Relaxed structures: ScGaO3

In ScGaO3, every Sc atom was replaced by Al, Y or In. Each began in the structure of ScGaO3, and the atoms and the lattice relaxed within its symmetry.

YGaO3 (C2/m), relaxed in PBE (VASP):
{"group": "C2/m", "cell": {"a": 13.447, "b": 3.386, "c": 6.186, "beta": 100.03}, "sites": [["Ga", "4i", 0.0934, 0, 0.796], ["O", "4i", 0.0236, 0.5, 0.7465], ["O", "4i", 0.1506, 0, 0.0889], ["O", "4i", 0.1741, 0, 0.5768], ["Y", "4i", 0.1482, 0.5, 0.3153]]}

AlGaO3 (C2/m), held on the lattice of ScGaO3, relaxed in PBE (VASP):
{"group": "C2/m", "cell": {"a": 12.976, "b": 3.198, "c": 6.013, "beta": 102.39}, "sites": [["Al", "4i", 0.1583, 0.5, 0.3167], ["Ga", "4i", 0.0855, 0, 0.7981], ["O", "4i", 0.0013, 0.5, 0.7398], ["O", "4i", 0.1517, 0, 0.1209], ["O", "4i", 0.1789, 0, 0.5733]]}
